VSn3SSe7 (Cm)

The starting structure is that of SnSe2 (P-3m1), with 1/4 of the Sn replaced by V and 1/8 of the Se replaced by S in one ordered arrangement.

How was it computed?
Our DFT code relaxed the cell in rVV10, with our DFT code's soft PAW datasets, plane waves to 420 eV, Gaussian smearing of 0.1 eV. That geometry also served for r2SCAN+D3(BJ) (GPAW).

Computing times, on virtual CPUs of a shared AMD EPYC server
Method | k-points | One run
rVV10 (our DFT code) | 8×8×8 | 3.1 min on 8 CPUs
r2SCAN+D3(BJ) (GPAW) | 8×8×8 | not given
HSE03 (our DFT code) | 5×5×5 | 2.6 min on 16 CPUs
HSE06+D3(BJ) (our DFT code) | 5×5×5 | 2.9 min on 16 CPUs
One run is the wall time to compute the 12-atom cell from scratch, at fixed geometry with those k-points, plus any analysis of its bands, orbitals and charges, which differs between methods.

The formation energy's elemental references include the S8 molecule. The density of states is a broadened average over interpolated bands, and can be 20% or more from the value at the Fermi level itself. Bulk VSn3SSe7 was computed with parallel spins. At its relaxed geometry under rVV10, the lower of two antiparallel starts ends within 15 meV per magnetic atom, so the true order is left open. The geometry comes from the rVV10 functional, which tends to make lattice constants too large, by up to about 3%.

What does the calculation predict?
Property | Method and value
Formation energy (eV/atom) | rVV10 gives −0.367
Spin moment per atom (μB) | rVV10 gives 0.06, r2SCAN+D3(BJ) gives 0.08
Volume per atom (Å³) | rVV10 gives 25.36
Density of states within 0.4 eV of E_F (states/eV per atom) | rVV10 gives 0.43, r2SCAN+D3(BJ) gives 0.30

It has no band gap in rVV10, and the states at the Fermi level are mainly Se p and V d.

Where are the atoms?
{"space_group": "Cm (No. 8)", "abc_angstrom": [13.552, 3.797, 13.504], "angles": [90, 118.85, 90], "sites": [["S", "2a", 0.8713, 0, 0.6021], ["V", "2a", 0.5226, 0, 0.2599], ["Se", "2a", 0.8843, 0, 0.1278], ["Se", "2a", 0.1304, 0, 0.9015], ["Se", "2a", 0.3535, 0, 0.8408], ["Se", "2a", 0.632, 0, 0.6463], ["Se", "2a", 0.1324, 0, 0.3922], ["Se", "2a", 0.3728, 0, 0.3345], ["Se", "2a", 0.6275, 0, 0.159], ["Sn", "2a", 0.9853, 0, 0.9947], ["Sn", "2a", 0.496, 0, 0.7456], ["Sn", "2a", 0.9919, 0, 0.4956]]}